Relaxed structures: NaFeNb2O6

In NaFeNb2O6 at 10 GPa, every Fe atom was replaced by Al or Bi. Each began in the structure of NaFeNb2O6, and the atoms and the lattice relaxed at 10 GPa within its symmetry.

NaAlNb2O6 (P4/mmm), at 10 GPa, relaxed in PBE (VASP):
{"group": "P4/mmm", "cell": {"a": 3.926, "c": 7.874}, "sites": [["Al", "1b", 0, 0, 0.5], ["Na", "1a", 0, 0, 0], ["Nb", "2h", 0.5, 0.5, 0.247], ["O", "1c", 0.5, 0.5, 0], ["O", "1d", 0.5, 0.5, 0.5], ["O", "4i", 0, 0.5, 0.2455]]}

NaBiNb2O6 (P4/mmm), at 10 GPa, relaxed in PBE (VASP):
{"group": "P4/mmm", "cell": {"a": 3.954, "c": 7.993}, "sites": [["Bi", "1b", 0, 0, 0.5], ["Na", "1a", 0, 0, 0], ["Nb", "2h", 0.5, 0.5, 0.242], ["O", "1c", 0.5, 0.5, 0], ["O", "1d", 0.5, 0.5, 0.5], ["O", "4i", 0, 0.5, 0.2475]]}
